Relaxed structures: Sr6Rh2Ag

Films of Sr6Rh2Ag were cut with (10-10) or (10-11) faces. Each has the bulk's composition, and bare surfaces. Indices refer to the conventional cell of the ordered crystal (P-31m). The in-plane lattice was held at the bulk's, and all atoms relaxed.

The (10-10) surface of Sr6Rh2Ag (P-31m), 12.7 Å film, relaxed in r2SCAN:
18
Lattice="7.4707 0 0 0 7.2431 0 0 0 23.8137" pbc="T T F"
Sr 1.766 1.24 6.698
Sr 5.704 6.003 6.698
Ag 3.735 3.622 7.818
Rh 0 0 8.507
Sr 5.97 2.119 9.218
Sr 1.501 5.124 9.218
Sr 2.325 1.572 10.671
Sr 5.145 5.671 10.671
Rh 0 0 11.12
Rh 3.735 0 12.694
Sr 6.061 1.572 13.143
Sr 1.41 5.671 13.143
Sr 2.235 2.119 14.596
Sr 5.236 5.124 14.596
Rh 3.735 0 15.306
Ag 0 3.622 15.996
Sr 5.502 1.24 17.116
Sr 1.969 6.003 17.116

The (10-10) surface of Sr6Rh2Ag (P-31m), 12.7 Å film, relaxed in PBEsol:
18
Lattice="7.3569 0 0 0 7.1255 0 0 0 23.8137" pbc="T T F"
Sr 1.763 1.19 6.764
Sr 5.594 5.936 6.764
Ag 3.678 3.563 7.833
Rh 0 0 8.548
Sr 5.895 2.115 9.275
Sr 1.462 5.01 9.275
Sr 2.308 1.548 10.666
Sr 5.048 5.577 10.666
Rh 0 0 11.15
Rh 3.678 0 12.664
Sr 5.987 1.548 13.148
Sr 1.37 5.577 13.148
Sr 2.217 2.115 14.538
Sr 5.14 5.01 14.538
Rh 3.678 0 15.265
Ag 0 3.563 15.981
Sr 5.442 1.19 17.05
Sr 1.915 5.936 17.05

The (10-11) surface of Sr6Rh2Ag (P-31m), 9.5 Å film, relaxed in r2SCAN:
18
Lattice="10.4055 0.002 0 -2.6832 6.9722 0 0 0 21.3673" pbc="T T F"
Sr 1.992 2.459 6.649
Sr 8.262 2.251 7.255
Rh -0.079 4.016 7.812
Ag 5.167 5.957 7.949
Sr 1.873 6.285 7.878
Sr -2.038 6.015 8.67
Rh 2.65 1.127 9.076
Sr 4.713 3.147 9.652
Sr 0.604 2.904 10.343
Sr 7.45 0.195 11.024
Sr 0.658 6.925 11.715
Rh 5.404 1.972 12.292
Sr 7.41 4.057 12.697
Ag 0.204 4.115 13.418
Sr 3.498 3.787 13.489
Rh 5.451 6.056 13.555
Sr -0.208 0.849 14.112
Sr 6.063 0.641 14.718

The (10-11) surface of Sr6Rh2Ag (P-31m), 9.5 Å film, relaxed in PBEsol:
18
Lattice="10.2419 0.0001 0 -2.6423 6.866 0 0 0 21.3673" pbc="T T F"
Sr 1.932 2.427 6.718
Sr 8.104 2.228 7.334
Rh -0.094 3.967 7.92
Ag 5.079 5.849 7.924
Sr 1.837 6.193 7.92
Sr -2.038 5.943 8.734
Rh 2.601 1.122 9.118
Sr 4.629 3.122 9.667
Sr 0.593 2.858 10.405
Sr 7.334 0.192 10.963
Sr 0.655 6.795 11.7
Rh 5.326 1.929 12.249
Sr 7.323 3.974 12.633
Sr 3.448 3.724 13.448
Ag 0.206 4.068 13.443
Rh 5.379 5.949 13.448
Sr -0.177 0.823 14.034
Sr 5.995 0.624 14.65
